Relaxed structures: WAl5

In WAl5, one W atom in 8 was replaced by Na, Mg or Sb. All runs used one cell of 48 atoms, in which the atoms and the lattice relaxed.

WAl5 (P6322), relaxed in HSE12s:
{"group": "P6_322", "cell": {"a": 4.874, "c": 8.812}, "sites": [["Al", "2b", 0, 0, 0.25], ["Al", "2c", "1/3", "2/3", 0.25], ["Al", "6g", 0, 0.3382, 0], ["W", "2d", "1/3", "2/3", 0.75]]}

Na substituting for W in WAl5 (P6322), 1 in 8, relaxed in r2SCAN:
{"group": "P312", "cell": {"a": 9.776, "c": 8.918}, "sites": [["Al", "1b", 0, 0, 0.5], ["Al", "1c", "1/3", "2/3", 0], ["Al", "1e", "2/3", "1/3", 0], ["Al", "1f", "2/3", "1/3", 0.5], ["Al", "3j", 0.1665, 0.333, 0], ["Al", "3j", 0.3332, 0.1666, 0], ["Al", "3k", 0.1601, 0.3202, 0.5], ["Al", "3k", 0.5055, 0.011, 0.5], ["Al", "6l", 0.005, 0.3407, 0.252], ["Al", "6l", 0.1638, 0.5017, 0.7563], ["Al", "6l", 0.1684, 0.0085, 0.7521], ["Al", "6l", 0.4974, 0.1686, 0.7517], ["Na", "1d", "1/3", "2/3", 0.5], ["W", "1a", 0, 0, 0], ["W", "3j", 0.5025, 0.0049, 0], ["W", "3k", 0.3329, 0.1664, 0.5]]}

Na substituting for W in WAl5 (P6322), 1 in 8, relaxed in PBEsol:
{"group": "P312", "cell": {"a": 9.793, "c": 8.916}, "sites": [["Al", "1b", 0, 0, 0.5], ["Al", "1c", "1/3", "2/3", 0], ["Al", "1d", "1/3", "2/3", 0.5], ["Al", "1e", "2/3", "1/3", 0], ["Al", "3j", 0.1723, 0.3446, 0], ["Al", "3j", 0.3468, 0.1734, 0], ["Al", "3k", 0.3339, 0.1669, 0.5], ["Al", "3k", 0.5, 0, 0.5], ["Al", "6l", 0.003, 0.3287, 0.7519], ["Al", "6l", 0.0048, 0.1698, 0.2564], ["Al", "6l", 0.1637, 0.5015, 0.2517], ["Al", "6l", 0.5075, 0.1648, 0.2522], ["Na", "1a", 0, 0, 0], ["W", "1f", "2/3", "1/3", 0.5], ["W", "3j", 0.5003, 0.0006, 0], ["W", "3k", 0.1692, 0.3385, 0.5]]}

Na substituting for W in WAl5 (P6322), 1 in 8, relaxed in r2SCAN+SOC:
{"group": "P312", "cell": {"a": 9.775, "c": 8.918}, "sites": [["Al", "1b", 0, 0, 0.5], ["Al", "1c", "1/3", "2/3", 0], ["Al", "1e", "2/3", "1/3", 0], ["Al", "1f", "2/3", "1/3", 0.5], ["Al", "3j", 0.1665, 0.333, 0], ["Al", "3j", 0.3332, 0.1666, 0], ["Al", "3k", 0.1602, 0.3203, 0.5], ["Al", "3k", 0.5054, 0.0109, 0.5], ["Al", "6l", 0.005, 0.3407, 0.252], ["Al", "6l", 0.1638, 0.5017, 0.7563], ["Al", "6l", 0.1684, 0.0085, 0.752], ["Al", "6l", 0.4974, 0.1685, 0.7517], ["Na", "1d", "1/3", "2/3", 0.5], ["W", "1a", 0, 0, 0], ["W", "3j", 0.5024, 0.0049, 0], ["W", "3k", 0.3329, 0.1664, 0.5]]}

Na substituting for W in WAl5 (P6322), 1 in 8, relaxed in HSE06:
{"group": "P312", "cell": {"a": 9.805, "c": 8.916}, "sites": [["Al", "1b", 0, 0, 0.5], ["Al", "1c", "1/3", "2/3", 0], ["Al", "1e", "2/3", "1/3", 0], ["Al", "1f", "2/3", "1/3", 0.5], ["Al", "3j", 0.1666, 0.3332, 0], ["Al", "3j", 0.3336, 0.1668, 0], ["Al", "3k", 0.1594, 0.3188, 0.5], ["Al", "3k", 0.5056, 0.0111, 0.5], ["Al", "6l", 0.0053, 0.3419, 0.2523], ["Al", "6l", 0.1636, 0.5022, 0.7564], ["Al", "6l", 0.169, 0.0105, 0.7523], ["Al", "6l", 0.4969, 0.1684, 0.7517], ["Na", "1d", "1/3", "2/3", 0.5], ["W", "1a", 0, 0, 0], ["W", "3j", 0.5027, 0.0055, 0], ["W", "3k", 0.3326, 0.1663, 0.5]]}

Na substituting for W in WAl5 (P6322), 1 in 8, relaxed in HSE12s:
{"group": "P312", "cell": {"a": 9.791, "c": 8.906}, "sites": [["Al", "1b", 0, 0, 0.5], ["Al", "1c", "1/3", "2/3", 0], ["Al", "1e", "2/3", "1/3", 0], ["Al", "1f", "2/3", "1/3", 0.5], ["Al", "3j", 0.1666, 0.3331, 0], ["Al", "3j", 0.3336, 0.1668, 0], ["Al", "3k", 0.1594, 0.3187, 0.5], ["Al", "3k", 0.5057, 0.0113, 0.5], ["Al", "6l", 0.0053, 0.3419, 0.2523], ["Al", "6l", 0.1636, 0.5022, 0.7565], ["Al", "6l", 0.169, 0.0104, 0.7523], ["Al", "6l", 0.4969, 0.1683, 0.7517], ["Na", "1d", "1/3", "2/3", 0.5], ["W", "1a", 0, 0, 0], ["W", "3j", 0.5027, 0.0054, 0], ["W", "3k", 0.3326, 0.1663, 0.5]]}

Mg substituting for W in WAl5 (P6322), 1 in 8, relaxed in r2SCAN:
{"group": "P312", "cell": {"a": 9.766, "c": 8.902}, "sites": [["Al", "1b", 0, 0, 0.5], ["Al", "1c", "1/3", "2/3", 0], ["Al", "1d", "1/3", "2/3", 0.5], ["Al", "1e", "2/3", "1/3", 0], ["Al", "3j", 0.1665, 0.3329, 0], ["Al", "3j", 0.3333, 0.1667, 0], ["Al", "3k", 0.0088, 0.5044, 0.5], ["Al", "3k", 0.322, 0.161, 0.5], ["Al", "6l", 0.0077, 0.1681, 0.2479], ["Al", "6l", 0.1679, 0.4974, 0.2484], ["Al", "6l", 0.3387, 0.0034, 0.7488], ["Al", "6l", 0.5016, 0.1637, 0.2449], ["Mg", "1f", "2/3", "1/3", 0.5], ["W", "1a", 0, 0, 0], ["W", "3j", 0.0038, 0.5019, 0], ["W", "3k", 0.1665, 0.333, 0.5]]}

Mg substituting for W in WAl5 (P6322), 1 in 8, relaxed in PBEsol:
{"group": "P312", "cell": {"a": 9.784, "c": 8.901}, "sites": [["Al", "1b", 0, 0, 0.5], ["Al", "1c", "1/3", "2/3", 0], ["Al", "1d", "1/3", "2/3", 0.5], ["Al", "1e", "2/3", "1/3", 0], ["Al", "3j", 0.1712, 0.3424, 0], ["Al", "3j", 0.3453, 0.1727, 0], ["Al", "3k", 0.3335, 0.1668, 0.5], ["Al", "3k", 0.5001, 0.0003, 0.5], ["Al", "6l", 0.0025, 0.3302, 0.7512], ["Al", "6l", 0.0048, 0.1699, 0.2553], ["Al", "6l", 0.1636, 0.5009, 0.2516], ["Al", "6l", 0.507, 0.165, 0.2522], ["Mg", "1a", 0, 0, 0], ["W", "1f", "2/3", "1/3", 0.5], ["W", "3j", 0.5002, 0.0005, 0], ["W", "3k", 0.1687, 0.3374, 0.5]]}

Mg substituting for W in WAl5 (P6322), 1 in 8, relaxed in r2SCAN+SOC:
{"group": "P312", "cell": {"a": 9.765, "c": 8.903}, "sites": [["Al", "1b", 0, 0, 0.5], ["Al", "1c", "1/3", "2/3", 0], ["Al", "1e", "2/3", "1/3", 0], ["Al", "1f", "2/3", "1/3", 0.5], ["Al", "3j", 0.1667, 0.3334, 0], ["Al", "3j", 0.333, 0.1665, 0], ["Al", "3k", 0.161, 0.3221, 0.5], ["Al", "3k", 0.5043, 0.0086, 0.5], ["Al", "6l", 0.0034, 0.3387, 0.2512], ["Al", "6l", 0.1637, 0.5016, 0.755], ["Al", "6l", 0.1682, 0.0077, 0.7521], ["Al", "6l", 0.4974, 0.1678, 0.7515], ["Mg", "1d", "1/3", "2/3", 0.5], ["W", "1a", 0, 0, 0], ["W", "3j", 0.5019, 0.0038, 0], ["W", "3k", 0.333, 0.1665, 0.5]]}

Mg substituting for W in WAl5 (P6322), 1 in 8, relaxed in HSE06:
{"group": "P312", "cell": {"a": 9.798, "c": 8.899}, "sites": [["Al", "1b", 0, 0, 0.5], ["Al", "1c", "1/3", "2/3", 0], ["Al", "1d", "1/3", "2/3", 0.5], ["Al", "1e", "2/3", "1/3", 0], ["Al", "3j", 0.1712, 0.3424, 0], ["Al", "3j", 0.3464, 0.1732, 0], ["Al", "3k", 0.3332, 0.1666, 0.5], ["Al", "3k", 0.5001, 0.0001, 0.5], ["Al", "6l", 0.0027, 0.3296, 0.7514], ["Al", "6l", 0.0053, 0.1701, 0.2552], ["Al", "6l", 0.1635, 0.5011, 0.2516], ["Al", "6l", 0.5076, 0.1646, 0.2524], ["Mg", "1a", 0, 0, 0], ["W", "1f", "2/3", "1/3", 0.5], ["W", "3j", 0.5003, 0.0006, 0], ["W", "3k", 0.1688, 0.3377, 0.5]]}

Mg substituting for W in WAl5 (P6322), 1 in 8, relaxed in HSE12s:
{"group": "P312", "cell": {"a": 9.784, "c": 8.889}, "sites": [["Al", "1b", 0, 0, 0.5], ["Al", "1c", "1/3", "2/3", 0], ["Al", "1e", "2/3", "1/3", 0], ["Al", "1f", "2/3", "1/3", 0.5], ["Al", "3j", 0.1667, 0.3334, 0], ["Al", "3j", 0.3332, 0.1666, 0], ["Al", "3k", 0.1601, 0.3202, 0.5], ["Al", "3k", 0.5046, 0.0092, 0.5], ["Al", "6l", 0.0036, 0.3396, 0.2515], ["Al", "6l", 0.1633, 0.5019, 0.7553], ["Al", "6l", 0.1687, 0.0095, 0.7524], ["Al", "6l", 0.4968, 0.1677, 0.7516], ["Mg", "1d", "1/3", "2/3", 0.5], ["W", "1a", 0, 0, 0], ["W", "3j", 0.5022, 0.0043, 0], ["W", "3k", 0.3327, 0.1664, 0.5]]}

Sb substituting for W in WAl5 (P6322), 1 in 8, relaxed in r2SCAN:
{"group": "P312", "cell": {"a": 9.793, "c": 8.946}, "sites": [["Al", "1b", 0, 0, 0.5], ["Al", "1c", "1/3", "2/3", 0], ["Al", "1e", "2/3", "1/3", 0], ["Al", "1f", "2/3", "1/3", 0.5], ["Al", "3j", 0.1653, 0.3305, 0], ["Al", "3j", 0.3326, 0.1663, 0], ["Al", "3k", 0.1572, 0.3143, 0.5], ["Al", "3k", 0.5078, 0.0155, 0.5], ["Al", "6l", 0.0049, 0.3407, 0.2514], ["Al", "6l", 0.1598, 0.4973, 0.7587], ["Al", "6l", 0.1684, 0.0105, 0.7526], ["Al", "6l", 0.4971, 0.1699, 0.7527], ["Sb", "1d", "1/3", "2/3", 0.5], ["W", "1a", 0, 0, 0], ["W", "3j", 0.5025, 0.0051, 0], ["W", "3k", 0.3337, 0.1668, 0.5]]}

Sb substituting for W in WAl5 (P6322), 1 in 8, relaxed in PBEsol:
{"group": "P312", "cell": {"a": 9.812, "c": 8.943}, "sites": [["Al", "1b", 0, 0, 0.5], ["Al", "1c", "1/3", "2/3", 0], ["Al", "1d", "1/3", "2/3", 0.5], ["Al", "1e", "2/3", "1/3", 0], ["Al", "3j", 0.1746, 0.3492, 0], ["Al", "3j", 0.3528, 0.1764, 0], ["Al", "3k", 0.3364, 0.1682, 0.5], ["Al", "3k", 0.5002, 0.0005, 0.5], ["Al", "6l", 0.003, 0.3285, 0.7516], ["Al", "6l", 0.0043, 0.1738, 0.2589], ["Al", "6l", 0.1633, 0.5028, 0.2527], ["Al", "6l", 0.5096, 0.1647, 0.2527], ["Sb", "1a", 0, 0, 0], ["W", "1f", "2/3", "1/3", 0.5], ["W", "3j", 0.0003, 0.5001, 0], ["W", "3k", 0.1693, 0.3387, 0.5]]}

Sb substituting for W in WAl5 (P6322), 1 in 8, relaxed in r2SCAN+SOC:
{"group": "P312", "cell": {"a": 9.792, "c": 8.947}, "sites": [["Al", "1b", 0, 0, 0.5], ["Al", "1c", "1/3", "2/3", 0], ["Al", "1e", "2/3", "1/3", 0], ["Al", "1f", "2/3", "1/3", 0.5], ["Al", "3j", 0.1653, 0.3306, 0], ["Al", "3j", 0.3326, 0.1663, 0], ["Al", "3k", 0.1572, 0.3145, 0.5], ["Al", "3k", 0.5077, 0.0154, 0.5], ["Al", "6l", 0.0049, 0.3406, 0.2515], ["Al", "6l", 0.1599, 0.4973, 0.7586], ["Al", "6l", 0.1684, 0.0104, 0.7526], ["Al", "6l", 0.497, 0.1698, 0.7527], ["Sb", "1d", "1/3", "2/3", 0.5], ["W", "1a", 0, 0, 0], ["W", "3j", 0.5025, 0.005, 0], ["W", "3k", 0.3337, 0.1668, 0.5]]}

Sb substituting for W in WAl5 (P6322), 1 in 8, relaxed in HSE06:
{"group": "P312", "cell": {"a": 9.825, "c": 8.943}, "sites": [["Al", "1b", 0, 0, 0.5], ["Al", "1c", "1/3", "2/3", 0], ["Al", "1e", "2/3", "1/3", 0], ["Al", "1f", "2/3", "1/3", 0.5], ["Al", "3j", 0.1652, 0.3303, 0], ["Al", "3j", 0.3329, 0.1664, 0], ["Al", "3k", 0.1563, 0.3126, 0.5], ["Al", "3k", 0.5081, 0.0162, 0.5], ["Al", "6l", 0.0055, 0.3422, 0.2519], ["Al", "6l", 0.1592, 0.4974, 0.759], ["Al", "6l", 0.169, 0.0129, 0.7528], ["Al", "6l", 0.4965, 0.1699, 0.7528], ["Sb", "1d", "1/3", "2/3", 0.5], ["W", "1a", 0, 0, 0], ["W", "3j", 0.5029, 0.0058, 0], ["W", "3k", 0.3335, 0.1668, 0.5]]}

Sb substituting for W in WAl5 (P6322), 1 in 8, relaxed in HSE12s:
{"group": "P312", "cell": {"a": 9.81, "c": 8.935}, "sites": [["Al", "1b", 0, 0, 0.5], ["Al", "1c", "1/3", "2/3", 0], ["Al", "1e", "2/3", "1/3", 0], ["Al", "1f", "2/3", "1/3", 0.5], ["Al", "3j", 0.1651, 0.3303, 0], ["Al", "3j", 0.3329, 0.1664, 0], ["Al", "3k", 0.1564, 0.3127, 0.5], ["Al", "3k", 0.5081, 0.0162, 0.5], ["Al", "6l", 0.0054, 0.342, 0.2518], ["Al", "6l", 0.1594, 0.4975, 0.7591], ["Al", "6l", 0.169, 0.0126, 0.7528], ["Al", "6l", 0.4965, 0.1698, 0.7528], ["Sb", "1d", "1/3", "2/3", 0.5], ["W", "1a", 0, 0, 0], ["W", "3j", 0.5029, 0.0057, 0], ["W", "3k", 0.3335, 0.1668, 0.5]]}
